Relaxed structures: KOsF6

Films of KOsF6 with (11-20) faces were cut to different thicknesses. Each has the bulk's composition, and bare surfaces. The in-plane lattice was held at the bulk's, and all atoms relaxed.

KOsF6 (R-3), spin-polarized, relaxed in vdW-DF-C09 (SIESTA):
{"group": "R-3", "cell": {"a": 7.392, "c": 7.257}, "sites": [["F", "18f", 0.058, 0.8287, 0.6563], ["K", "3a", 0, 0, 0], ["Os", "3b", 0, 0, 0.5]]}

The (11-20) surface of KOsF6 (R-3), 3.8 Å film, spin-polarized, relaxed in r2SCAN (VASP):
8
Lattice="4.917 0.0046 0 -1.2858 6.3567 0 0 0 15.9137" pbc="T T F"
F 3.564 0.812 6.644
F 0.068 5.549 6.644
Os 2.459 0.002 7.957
F 1.434 1.612 7.957
K -0.643 3.178 7.957
F 2.197 4.75 7.957
F 3.564 0.812 9.269
F 0.068 5.549 9.269

The (11-20) surface of KOsF6 (R-3), 3.8 Å film, spin-polarized, relaxed in PBEsol (GPAW):
8
Lattice="4.9814 -0.003 0 -1.3124 6.4304 0 0 0 15.9137" pbc="T T F"
F 3.465 0.943 6.65
F 0.204 5.485 6.65
Os 2.491 -0.001 7.957
F 1.255 1.428 7.957
K -0.656 3.215 7.957
F 2.414 5 7.957
F 3.465 0.942 9.263
F 0.204 5.485 9.263

The (11-20) surface of KOsF6 (R-3), 3.8 Å film, spin-polarized, relaxed in vdW-DF-C09 (SIESTA):
8
Lattice="4.9072 -0.0148 0 -1.3082 6.3196 0 0 0 15.9137" pbc="T T F"
F 3.586 0.756 6.639
F 0.013 5.549 6.639
Os 2.454 -0.007 7.957
F 1.497 1.645 7.957
K -0.654 3.16 7.957
F 2.102 4.659 7.957
F 3.586 0.756 9.275
F 0.013 5.549 9.275

The (11-20) surface of KOsF6 (R-3), 7.5 Å film, spin-polarized, relaxed in r2SCAN (VASP):
16
Lattice="4.917 0.0046 0 -1.2858 6.3567 0 0 0 19.6653" pbc="T T F"
F 3.369 0.82 6.434
F -0.248 5.782 6.783
F 1.999 4.651 7.535
Os 1.19 6.342 7.866
F 1.661 1.674 8.221
K 4.24 3.188 8.165
F 3.919 0.52 9.001
F 0.287 5.544 9.355
F 2.701 3.996 10.31
F 0.355 2.663 10.664
F 2.613 1.509 11.444
K -1.252 6.352 11.5
Os 1.799 3.198 11.8
F 0.989 4.888 12.131
F 3.237 3.758 12.882
F 0.905 2.363 13.231

The (11-20) surface of KOsF6 (R-3), 7.5 Å film, spin-polarized, relaxed in PBEsol (GPAW):
16
Lattice="4.9814 -0.003 0 -1.3124 6.4304 0 0 0 19.6653" pbc="T T F"
F 3.581 0.776 6.486
F 0.015 5.686 6.525
F 2.149 4.8 7.737
Os 1.181 6.42 7.783
F 1.527 1.61 7.86
K 4.311 3.206 8.202
F 3.666 0.692 9.107
F 0.091 5.669 9.15
F 2.922 3.973 10.515
F 0.659 2.52 10.559
K 0.014 0.006 11.463
F 2.799 1.602 11.806
Os 1.831 3.223 11.882
F 0.864 4.843 11.929
F 2.998 3.957 13.14
F 0.745 2.436 13.18

The (11-20) surface of KOsF6 (R-3), 7.5 Å film, spin-polarized, relaxed in vdW-DF-C09 (SIESTA):
16
Lattice="4.9072 -0.0148 0 -1.3082 6.3196 0 0 0 19.6653" pbc="T T F"
F 3.352 0.844 6.469
F -0.295 5.792 6.827
F 1.945 4.614 7.521
Os 1.165 6.309 7.903
K 4.233 3.158 8.14
F 1.684 1.681 8.303
F 3.947 0.486 9.015
F 0.281 5.492 9.392
F 2.664 3.973 10.274
F 0.306 2.659 10.65
F 2.569 1.464 11.362
K -1.288 6.306 11.525
Os 1.78 3.155 11.762
F 1 4.85 12.144
F 3.24 3.672 12.839
F 0.901 2.301 13.197

The (11-20) surface of KOsF6 (R-3), 11.3 Å film, spin-polarized, relaxed in r2SCAN (VASP):
24
Lattice="4.917 0.0046 0 -1.2858 6.3567 0 0 0 23.4168" pbc="T T F"
F 3.408 0.85 6.5
F -0.213 5.809 6.811
F 2.024 4.659 7.544
Os 1.22 6.345 7.916
K -0.634 3.177 8.086
F 1.693 1.676 8.284
F 3.948 0.498 9.058
F 0.307 5.523 9.38
F 2.715 3.951 10.223
F 0.318 2.71 10.638
F 2.536 1.464 11.332
K 0 0 11.708
Os 1.816 3.181 11.708
F 1.095 4.897 12.085
F 3.313 3.651 12.779
F 0.916 2.411 13.194
F 3.325 0.839 14.037
F -0.317 5.864 14.358
F 1.938 4.685 15.133
K 4.265 3.184 15.331
Os 2.411 0.016 15.501
F 1.607 1.703 15.873
F 3.844 0.552 16.606
F 0.223 5.511 16.917

The (11-20) surface of KOsF6 (R-3), 11.3 Å film, spin-polarized, relaxed in PBEsol (GPAW):
24
Lattice="4.9814 -0.003 0 -1.3124 6.4304 0 0 0 23.4168" pbc="T T F"
F 3.545 0.853 6.444
F -0.035 5.787 6.549
F 2.163 4.787 7.525
Os 1.235 6.413 7.769
F 1.618 1.614 8.012
K -0.651 3.191 8.027
F 3.825 0.581 9.037
F 0.229 5.581 9.147
F 2.808 3.901 10.25
F 0.43 2.662 10.579
F 2.597 1.505 11.489
K 0 0 11.708
Os 1.834 3.214 11.708
F 1.072 4.922 11.928
F 3.239 3.765 12.838
F 0.861 2.527 13.167
F 3.44 0.846 14.269
F -0.156 5.847 14.38
K 4.32 3.237 15.39
F 2.051 4.814 15.405
Os 2.434 0.014 15.648
F 1.506 1.64 15.892
F 3.704 0.64 16.868
F 0.124 5.575 16.972

The (11-20) surface of KOsF6 (R-3), 11.3 Å film, spin-polarized, relaxed in vdW-DF-C09 (SIESTA):
24
Lattice="4.9072 -0.0148 0 -1.3082 6.3196 0 0 0 23.4168" pbc="T T F"
F 3.371 0.85 6.54
F -0.283 5.807 6.875
F 1.947 4.607 7.555
Os 1.177 6.302 7.967
K -0.646 3.157 8.101
F 1.702 1.677 8.373
F 3.958 0.459 9.085
F 0.279 5.473 9.436
F 2.677 3.934 10.215
F 0.279 2.695 10.663
F 2.507 1.436 11.308
K 0 0 11.708
Os 1.799 3.152 11.708
F 1.092 4.869 12.109
F 3.32 3.61 12.754
F 0.922 2.371 13.201
F 3.32 0.832 13.98
F -0.359 5.845 14.332
F 1.897 4.628 15.044
K 4.245 3.147 15.315
Os 2.422 0.002 15.45
F 1.652 1.698 15.862
F 3.882 0.498 16.542
F 0.228 5.455 16.877
